Relaxed structures: SrZrPd2Bi2

A uniaxial stress strained SrZrPd2Bi2 along [1-100]. Positive strain is tensile. Indices refer to the conventional cell of the ordered crystal (R3m). The atoms and the rest of the lattice relaxed, so that the only stress is the imposed one.

SrZrPd2Bi2 (R3m), -1% uniaxial strain along [1-100], relaxed in PBEsol (GPAW):
{"group": "Cm", "cell": {"a": 7.965, "b": 4.659, "c": 8.435, "beta": 108.35}, "sites": [["Bi", "2a", 0.0045, 0, 0.0105], ["Bi", "2a", 0.4944, 0, 0.4804], ["Pd", "2a", 0.1172, 0, 0.3518], ["Pd", "2a", 0.1391, 0.5, 0.9187], ["Sr", "2a", 0.2473, 0, 0.7441], ["Zr", "2a", 0.2474, 0.5, 0.2445]]}

SrZrPd2Bi2 (R3m), -0.5% uniaxial strain along [1-100], relaxed in PBEsol (GPAW):
{"group": "Cm", "cell": {"a": 8.005, "b": 4.652, "c": 8.42, "beta": 108.48}, "sites": [["Bi", "2a", 0.0038, 0, 0.01], ["Bi", "2a", 0.494, 0, 0.4806], ["Pd", "2a", 0.1173, 0, 0.3519], ["Pd", "2a", 0.1392, 0.5, 0.9183], ["Sr", "2a", 0.2478, 0, 0.7445], ["Zr", "2a", 0.2479, 0.5, 0.2447]]}

SrZrPd2Bi2 (R3m), +0.5% uniaxial strain along [1-100], relaxed in PBEsol (GPAW):
{"group": "Cm", "cell": {"a": 8.085, "b": 4.637, "c": 8.401, "beta": 108.72}, "sites": [["Bi", "2a", 0.0027, 0, 0.0092], ["Bi", "2a", 0.493, 0, 0.4807], ["Pd", "2a", 0.1173, 0, 0.3521], ["Pd", "2a", 0.1396, 0.5, 0.918], ["Sr", "2a", 0.2487, 0, 0.7449], ["Zr", "2a", 0.2486, 0.5, 0.2451]]}

SrZrPd2Bi2 (R3m), +1% uniaxial strain along [1-100], relaxed in PBEsol (GPAW):
{"group": "Cm", "cell": {"a": 8.126, "b": 4.63, "c": 8.394, "beta": 108.85}, "sites": [["Bi", "2a", 0.0023, 0, 0.0088], ["Bi", "2a", 0.4925, 0, 0.4808], ["Pd", "2a", 0.1173, 0, 0.3521], ["Pd", "2a", 0.1399, 0.5, 0.918], ["Sr", "2a", 0.2491, 0, 0.745], ["Zr", "2a", 0.2489, 0.5, 0.2453]]}

SrZrPd2Bi2 (R3m), +1% uniaxial strain along [1-100], other dimensions held, relaxed in PBEsol (GPAW):
{"group": "Cm", "cell": {"a": 8.126, "b": 4.645, "c": 8.417, "beta": 108.77}, "sites": [["Bi", "2a", 0.0025, 0, 0.0091], ["Bi", "2a", 0.4925, 0, 0.4799], ["Pd", "2a", 0.1172, 0, 0.3516], ["Pd", "2a", 0.1402, 0.5, 0.9192], ["Sr", "2a", 0.2489, 0, 0.745], ["Zr", "2a", 0.2488, 0.5, 0.2453]]}
